Relaxed structures: SnSi2Ge3

In SnSi2Ge3, one Si atom in 8 (site 2 of 2) was replaced by B, Al or In. All runs used one cell of 24 atoms, in which the atoms and the lattice relaxed.

SnSi2Ge3 (P3m1), relaxed in LDA (CP2K):
{"group": "P3m1", "cell": {"a": 3.998, "c": 9.823}, "sites": [["Ge", "1a", 0, 0, 0.2654], ["Ge", "1b", "1/3", "2/3", 0.5834], ["Ge", "1c", "2/3", "1/3", 0.8998], ["Si", "1b", "1/3", "2/3", 0.3411], ["Si", "1c", "2/3", "1/3", 0.6596], ["Sn", "1a", 0, 0, 0.0007]]}

B substituting for Si (site 2 of 2) in SnSi2Ge3 (P3m1), 1 in 8, relaxed in PBEsol (GPAW):
{"group": "P3m1", "cell": {"a": 7.965, "c": 9.941}, "sites": [["B", "1a", 0, 0, 0.3435], ["Ge", "1a", 0, 0, 0.5567], ["Ge", "1b", "1/3", "2/3", 0.2677], ["Ge", "1c", "2/3", "1/3", 0.9032], ["Ge", "3d", 0.0007, 0.5003, 0.5814], ["Ge", "3d", 0.1641, 0.3282, 0.8921], ["Ge", "3d", 0.3022, 0.1511, 0.2777], ["Si", "1c", "2/3", "1/3", 0.6615], ["Si", "3d", 0.1634, 0.3267, 0.6526], ["Si", "3d", 0.502, 0.0039, 0.339], ["Sn", "1b", "1/3", "2/3", 0.0008], ["Sn", "3d", 0.3294, 0.1647, 0.0128]]}

B substituting for Si (site 2 of 2) in SnSi2Ge3 (P3m1), 1 in 8, relaxed in LDA (CP2K):
{"group": "P3m1", "cell": {"a": 7.865, "c": 9.789}, "sites": [["B", "1a", 0, 0, 0.3431], ["Ge", "1a", 0, 0, 0.5571], ["Ge", "1b", "1/3", "2/3", 0.2675], ["Ge", "1c", "2/3", "1/3", 0.904], ["Ge", "3d", 0.0008, 0.5004, 0.5817], ["Ge", "3d", 0.1643, 0.3286, 0.8933], ["Ge", "3d", 0.3027, 0.1513, 0.2769], ["Si", "1c", "2/3", "1/3", 0.6618], ["Si", "3d", 0.1635, 0.3269, 0.6532], ["Si", "3d", 0.5019, 0.0038, 0.3388], ["Sn", "1b", "1/3", "2/3", 0.0003], ["Sn", "3d", 0.3296, 0.1648, 0.0116]]}

Al substituting for Si (site 2 of 2) in SnSi2Ge3 (P3m1), 1 in 8, relaxed in PBEsol (GPAW):
{"group": "P3m1", "cell": {"a": 8.107, "c": 10.027}, "sites": [["Al", "1a", 0, 0, 0.34], ["Ge", "1a", 0, 0, 0.5868], ["Ge", "1b", "1/3", "2/3", 0.2705], ["Ge", "1c", "2/3", "1/3", 0.8911], ["Ge", "3d", 0.0013, 0.5006, 0.581], ["Ge", "3d", 0.1673, 0.3346, 0.8991], ["Ge", "3d", 0.3354, 0.1677, 0.2671], ["Si", "1c", "2/3", "1/3", 0.6535], ["Si", "3d", 0.1663, 0.3325, 0.6601], ["Si", "3d", 0.5021, 0.0042, 0.3384], ["Sn", "1b", "1/3", "2/3", 0.008], ["Sn", "3d", 0.3372, 0.1686, 0.0044]]}

Al substituting for Si (site 2 of 2) in SnSi2Ge3 (P3m1), 1 in 8, relaxed in LDA (CP2K):
{"group": "P3m1", "cell": {"a": 8.0, "c": 9.879}, "sites": [["Al", "1a", 0, 0, 0.3397], ["Ge", "1a", 0, 0, 0.5865], ["Ge", "1b", "1/3", "2/3", 0.2695], ["Ge", "1c", "2/3", "1/3", 0.8925], ["Ge", "3d", 0.0011, 0.5005, 0.5811], ["Ge", "3d", 0.1673, 0.3345, 0.8999], ["Ge", "3d", 0.3351, 0.1676, 0.2667], ["Si", "1c", "2/3", "1/3", 0.6546], ["Si", "3d", 0.1662, 0.3324, 0.6605], ["Si", "3d", 0.5021, 0.0042, 0.3382], ["Sn", "1b", "1/3", "2/3", 0.0068], ["Sn", "3d", 0.3368, 0.1684, 0.0038]]}

In substituting for Si (site 2 of 2) in SnSi2Ge3 (P3m1), 1 in 8, relaxed in PBEsol (GPAW):
{"group": "P3m1", "cell": {"a": 8.15, "c": 10.063}, "sites": [["Ge", "1a", 0, 0, 0.5976], ["Ge", "1b", "1/3", "2/3", 0.2708], ["Ge", "1c", "2/3", "1/3", 0.888], ["Ge", "3d", 0.001, 0.5005, 0.581], ["Ge", "3d", 0.1684, 0.3367, 0.9012], ["Ge", "3d", 0.346, 0.173, 0.2624], ["In", "1a", 0, 0, 0.3405], ["Si", "1c", "2/3", "1/3", 0.6517], ["Si", "3d", 0.1672, 0.3344, 0.6625], ["Si", "3d", 0.5019, 0.0039, 0.3387], ["Sn", "1b", "1/3", "2/3", 0.0098], ["Sn", "3d", 0.3389, 0.1695, 0.0012]]}

In substituting for Si (site 2 of 2) in SnSi2Ge3 (P3m1), 1 in 8, relaxed in LDA (CP2K):
{"group": "P3m1", "cell": {"a": 8.047, "c": 9.918}, "sites": [["Ge", "1a", 0, 0, 0.5983], ["Ge", "1b", "1/3", "2/3", 0.2694], ["Ge", "1c", "2/3", "1/3", 0.8894], ["Ge", "3d", 0.0007, 0.5004, 0.5813], ["Ge", "3d", 0.1683, 0.3366, 0.9022], ["Ge", "3d", 0.3474, 0.1737, 0.2614], ["In", "1a", 0, 0, 0.3402], ["Si", "1c", "2/3", "1/3", 0.6529], ["Si", "3d", 0.1672, 0.3343, 0.6631], ["Si", "3d", 0.5018, 0.0035, 0.3388], ["Sn", "1b", "1/3", "2/3", 0.0084], ["Sn", "3d", 0.3386, 0.1693, 0.0002]]}
